Relaxed structures: ThRu4P12

One point defect at a time was put into ThRu4P12: P vacancy; Ru vacancy; P-on-Ru antisite. The perfect cell has 34 atoms. Its lattice was held, and the atoms relaxed.

A neutral P vacancy in ThRu4P12 (Im-3), 34-atom cell, relaxed in r2SCAN:
33
Lattice="8.0737 0 0 0 8.0737 0 0 0 8.0737" pbc="T T T"
P 2.71 1.095 0
P 2.939 6.955 0
P 5.241 7.068 0
Th 0.031 8.025 0
P 8.07 2.871 1.156
P 2.885 4.033 1.162
P 5.202 4.036 1.169
P 0.004 5.196 1.164
Ru 2.02 2.019 2.03
Ru 2.031 6.051 2.018
Ru 6.065 6.053 2.029
Ru 6.077 2.032 2.078
P 4.037 1.155 2.881
P 4.046 6.912 2.87
P 1.17 8.066 2.88
P 6.925 8.069 2.879
P 6.874 2.838 4.037
P 1.147 2.86 4.037
Th 3.97 4.066 4.037
P 1.141 5.192 4.037
P 6.891 5.182 4.037
P 4.037 1.155 5.193
P 4.046 6.912 5.203
P 1.17 8.066 5.194
P 6.925 8.069 5.195
Ru 2.02 2.019 6.043
Ru 6.077 2.032 5.996
Ru 6.065 6.053 6.044
Ru 2.031 6.051 6.055
P 8.07 2.871 6.918
P 2.885 4.033 6.912
P 5.202 4.036 6.905
P 0.004 5.196 6.91

A neutral P vacancy in ThRu4P12 (Im-3), 34-atom cell, relaxed in PBEsol:
33
Lattice="8.0207 0 0 0 8.0207 0 0 0 8.0207" pbc="T T T"
P 2.747 1.106 0
P 2.9 6.881 0
P 5.191 6.989 0
Th 0.036 7.985 0
P 8.019 2.849 1.152
P 2.854 4.008 1.16
P 5.176 4.012 1.161
P 0.001 5.171 1.163
Ru 2.011 2.003 2.013
Ru 6.035 2.019 2.045
Ru 2.012 6.012 2.005
Ru 6.02 6.02 2.014
P 4.013 6.862 2.847
P 6.867 0.002 2.853
P 4.018 1.153 2.851
P 1.17 8.015 2.855
P 1.139 2.831 4.01
P 6.819 2.806 4.01
Th 3.962 4.029 4.01
P 1.139 5.164 4.01
P 6.845 5.157 4.01
P 6.867 0.002 5.168
P 4.018 1.153 5.169
P 4.013 6.862 5.173
P 1.17 8.015 5.165
Ru 2.011 2.003 6.008
Ru 6.035 2.019 5.976
Ru 2.012 6.012 6.016
Ru 6.02 6.02 6.007
P 8.019 2.849 6.869
P 2.854 4.008 6.861
P 5.176 4.012 6.859
P 0.001 5.171 6.858

A neutral Ru vacancy in ThRu4P12 (Im-3), 34-atom cell, relaxed in r2SCAN:
{"group": "R-3", "cell": {"a": 11.418, "c": 13.984}, "sites": [["P", "18f", 0.0224, 0.8337, 0.0842], ["P", "18f", 0.0243, 0.832, 0.5832], ["P", "18f", 0.0461, 0.4513, 0.3454], ["P", "18f", 0.0477, 0.452, 0.8456], ["Ru", "3a", 0, 0, 0], ["Ru", "9d", 0, 0.5, 0.5], ["Ru", "9e", 0, 0.5, 0], ["Th", "6c", 0, 0, 0.2564]]}

A neutral Ru vacancy in ThRu4P12 (Im-3), 34-atom cell, relaxed in PBEsol:
{"group": "R-3", "cell": {"a": 11.343, "c": 13.892}, "sites": [["P", "18f", 0.0219, 0.8347, 0.5813], ["P", "18f", 0.0219, 0.8333, 0.0837], ["P", "18f", 0.0472, 0.451, 0.8462], ["P", "18f", 0.0472, 0.4514, 0.3457], ["Ru", "3a", 0, 0, 0], ["Ru", "9d", 0, 0.5, 0.5], ["Ru", "9e", 0, 0.5, 0], ["Th", "6c", 0, 0, 0.2522]]}

A neutral P-on-Ru antisite in ThRu4P12 (Im-3), 34-atom cell, relaxed in r2SCAN:
{"group": "R-3", "cell": {"a": 11.418, "c": 13.984}, "sites": [["P", "3b", 0, 0, 0.5], ["P", "18f", 0.0234, 0.8335, 0.0838], ["P", "18f", 0.0257, 0.8301, 0.5868], ["P", "18f", 0.0497, 0.455, 0.3454], ["P", "18f", 0.0532, 0.4561, 0.8464], ["Ru", "3a", 0, 0, 0], ["Ru", "9d", 0, 0.5, 0.5], ["Ru", "9e", 0, 0.5, 0], ["Th", "6c", 0, 0, 0.2416]]}

A neutral P-on-Ru antisite in ThRu4P12 (Im-3), 34-atom cell, relaxed in PBEsol:
{"group": "R-3", "cell": {"a": 11.343, "c": 13.892}, "sites": [["P", "3b", 0, 0, 0.5], ["P", "18f", 0.0224, 0.8333, 0.0835], ["P", "18f", 0.0249, 0.8304, 0.5863], ["P", "18f", 0.049, 0.4538, 0.3459], ["P", "18f", 0.0528, 0.4554, 0.8468], ["Ru", "3a", 0, 0, 0], ["Ru", "9d", 0, 0.5, 0.5], ["Ru", "9e", 0, 0.5, 0], ["Th", "6c", 0, 0, 0.2429]]}
